Relaxed structures: Rb2Mn3S4

One point defect at a time was put into Rb2Mn3S4: S vacancy; Mn vacancy (site 2 of 2); O interstitial. The perfect cell has 36 atoms. Its lattice was held, and the atoms relaxed.

Rb2Mn3S4 (Ibam), spin-polarized, not the ground state, relaxed in r2SCAN:
{"group": "Ibam", "cell": {"a": 6.023, "b": 11.309, "c": 13.761}, "sites": [["Mn", "4a", 0, 0, 0.25], ["Mn", "8g", 0, 0.2783, 0.25], ["Rb", "8j", 0.2384, 0.3803, 0], ["S", "16k", 0.2169, 0.1347, 0.149]]}

Rb2Mn3S4 (started in Ibam), spin-polarized, not the ground state, relaxed in PBEsol (doubtful: it relaxed to a cell whose proportions differ from the given one's by over 8%):
{"group": "C2/m", "cell": {"a": 12.647, "b": 13.47, "c": 5.936, "beta": 117.99}, "sites": [["Mn", "4g", 0, 0.25, 0], ["Mn", "8j", 0.2226, 0.25, 0.7226], ["Rb", "4i", 0.1201, 0, 0.3811], ["Rb", "4i", 0.1201, 0.5, 0.8591], ["S", "8j", 0.1345, 0.1484, 0.9173], ["S", "8j", 0.1345, 0.3516, 0.3517]]}

A neutral S vacancy in Rb2Mn3S4 (Ibam), 36-atom cell, spin-polarized, not the ground state, relaxed in r2SCAN:
35
Lattice="-3.0114 5.6546 6.8806 3.0114 -5.6546 6.8806 12.0455 0 0" pbc="T T T"
S 1.353 -1.586 2.091
S 10.765 1.512 2.094
S 4.765 1.573 2.054
Mn 8.918 -2.547 3.408
Mn 6.022 -0.026 3.427
Mn 9.082 2.639 3.425
Mn 12.066 -0.043 3.464
Mn 3.048 2.504 3.473
Mn 3.012 -2.539 3.582
S 7.378 1.545 4.747
S 10.67 -1.559 4.782
S 4.717 -1.492 4.876
S 1.335 1.491 4.881
Rb 7.566 -1.384 6.837
Rb 10.356 1.339 6.817
Rb 4.564 1.354 6.813
Rb 4.591 -4.293 6.913
Rb 10.6 -4.294 6.906
Rb 1.596 -1.414 6.876
Rb 1.39 4.341 6.882
Rb 7.5 4.314 6.857
S 4.725 -1.557 8.944
S 7.291 1.518 8.912
S 4.122 3.976 8.911
S 10.861 -1.344 8.975
Mn 9.101 -2.428 10.274
Mn 5.999 -0.003 10.328
Mn 0.264 0.258 10.307
Mn 2.726 2.327 10.29
Mn 9.008 2.464 10.324
Mn 3.05 -2.536 10.364
S 1.376 -1.457 11.72
S 7.366 -1.502 11.694
S 4.612 1.489 11.666
S 10.704 1.493 11.747

A neutral S vacancy in Rb2Mn3S4 (Ibam), 36-atom cell, spin-polarized, not the ground state, relaxed in PBEsol (doubtful: it relaxed to a cell whose proportions differ from the given one's by over 8%):
35
Lattice="-2.9679 5.584 6.7348 2.9679 -5.584 6.7348 11.8717 0 0" pbc="T T T"
S 1.37 -1.598 2.015
S 10.608 1.441 2.033
S 4.701 1.552 2.005
Mn 8.783 -2.537 3.332
Mn 8.979 2.62 3.325
Mn 0.061 -0.061 3.378
Mn 5.934 -0.021 3.352
Mn 3.009 2.501 3.397
Mn 2.95 -2.492 3.522
S 7.307 1.512 4.624
S 10.497 -1.521 4.662
S 4.608 -1.454 4.774
S 1.337 1.452 4.781
Rb 4.528 1.35 6.644
Rb 10.205 1.336 6.601
Rb 10.436 -4.237 6.75
Rb 7.474 -1.363 6.715
Rb 7.393 4.236 6.731
Rb 1.378 4.287 6.702
Rb 4.506 -4.24 6.797
Rb 1.565 -1.382 6.774
S 4.659 -1.523 8.73
S 7.183 1.499 8.697
S 4.006 3.873 8.736
S 10.7 -1.315 8.752
Mn 8.988 -2.429 10.05
Mn 3.027 -2.573 10.107
Mn 5.937 -0.016 10.091
Mn 8.852 2.472 10.084
Mn 0.027 0.164 10.237
Mn 2.765 2.429 10.265
S 7.292 -1.472 11.445
S 1.416 -1.37 11.384
S 4.566 1.433 11.443
S 10.514 1.532 11.519

A neutral Mn vacancy (site 2 of 2) in Rb2Mn3S4 (Ibam), 36-atom cell, spin-polarized, not the ground state, relaxed in r2SCAN:
35
Lattice="-3.0114 5.6546 6.8806 3.0114 -5.6546 6.8806 12.0455 0 0" pbc="T T T"
S 1.131 -1.478 1.974
S 10.717 1.648 2.042
S 7.306 -1.537 2.111
S 4.777 1.54 2.119
Mn 12.002 0.027 3.338
Mn 9.035 2.631 3.424
Mn 9.021 -2.568 3.458
Mn 6.064 -0.003 3.526
Mn 3.015 2.465 3.461
S 10.754 -1.508 4.76
S 1.224 1.564 4.764
S 7.379 1.601 4.813
S 4.888 -1.495 4.895
Rb 1.73 -1.411 6.554
Rb 4.503 -4.281 6.809
Rb 10.627 -4.302 6.849
Rb 7.632 -1.364 6.878
Rb 10.533 1.38 6.905
Rb 7.417 4.279 6.915
Rb 4.462 1.311 6.956
Rb 1.272 4.209 7.198
S 4.795 -1.559 8.947
S 1.524 1.232 8.86
S 10.725 -1.464 8.961
S 7.358 1.489 9.034
Mn 9.038 -2.457 10.349
Mn 3.006 -2.412 10.292
Mn 0.002 0.165 10.289
Mn 2.839 2.535 10.327
Mn 9.195 2.563 10.298
Mn 6.024 -0.03 10.371
S 7.285 -1.584 11.745
S 1.292 -1.455 11.658
S 10.561 1.287 11.718
S 4.675 1.5 11.662

A neutral Mn vacancy (site 2 of 2) in Rb2Mn3S4 (Ibam), 36-atom cell, spin-polarized, not the ground state, relaxed in PBEsol (doubtful: it relaxed to a cell whose proportions differ from the given one's by over 8%):
35
Lattice="-2.9679 5.584 6.7348 2.9679 -5.584 6.7348 11.8717 0 0" pbc="T T T"
S 1.125 -1.445 1.943
S 10.565 1.633 1.991
S 7.203 -1.525 2.061
S 4.71 1.52 2.071
Mn 11.822 0.033 3.271
Mn 8.891 -2.547 3.385
Mn 5.985 -0.003 3.444
Mn 2.971 2.441 3.387
Mn 8.906 2.603 3.352
S 10.594 -1.485 4.66
S 1.203 1.551 4.667
S 7.27 1.578 4.716
S 4.807 -1.466 4.779
Rb 1.696 -1.392 6.406
Rb 4.429 -4.225 6.656
Rb 10.471 -4.242 6.696
Rb 7.515 -1.35 6.725
Rb 4.402 1.295 6.81
Rb 10.387 1.368 6.774
Rb 7.322 4.222 6.773
Rb 1.26 4.15 7.06
S 1.505 1.207 8.671
S 4.728 -1.54 8.75
S 10.573 -1.45 8.769
S 7.257 1.467 8.846
Mn 2.96 -2.385 10.073
Mn 8.908 -2.438 10.128
Mn 0 0.153 10.075
Mn 2.801 2.509 10.099
Mn 9.06 2.544 10.09
Mn 5.937 -0.032 10.151
S 1.268 -1.444 11.421
S 4.607 1.479 11.415
S 7.177 -1.566 11.5
S 10.406 1.269 11.473

A neutral O interstitial in Rb2Mn3S4 (Ibam), 36-atom cell, spin-polarized, not the ground state, relaxed in PBEsol (doubtful: it relaxed to a cell whose proportions differ from the given one's by over 8%):
37
Lattice="-2.9679 5.584 6.7348 2.9679 -5.584 6.7348 11.8717 0 0" pbc="T T T"
S 1.278 -1.449 1.899
S 7.333 -1.58 1.987
S 4.671 1.415 2.02
S 10.571 1.511 1.99
Mn 9.061 -2.609 3.211
Mn 11.844 -0.075 3.221
Mn 2.936 -2.411 3.338
Mn 6.036 -0.073 3.341
Mn 2.954 2.394 3.363
Mn 8.924 2.515 3.415
S 10.466 -1.377 4.309
S 4.697 -1.542 4.694
S 1.215 1.393 4.653
S 7.282 1.421 4.757
O 10.44 -1.376 5.88
Rb 4.466 -4.185 6.703
Rb 10.493 -4.156 6.71
Rb 7.612 -1.413 6.723
Rb 4.421 1.234 6.723
Rb 1.453 4.223 6.694
Rb 7.304 4.259 6.682
Rb 1.374 -1.305 6.772
Rb 10.328 1.343 6.755
S 7.35 1.461 8.704
S 4.689 -1.533 8.75
S 1.261 1.523 8.767
S 10.539 -1.483 8.914
Mn 8.763 2.792 9.914
Mn 2.963 -2.497 10.092
Mn 6.036 -0.051 10.069
Mn 3.028 2.44 10.081
Mn 8.888 -2.593 10.171
Mn 11.79 0.099 10.187
S 10.38 1.696 11.347
S 4.799 1.521 11.396
S 7.187 -1.604 11.501
S 1.311 -1.428 11.456
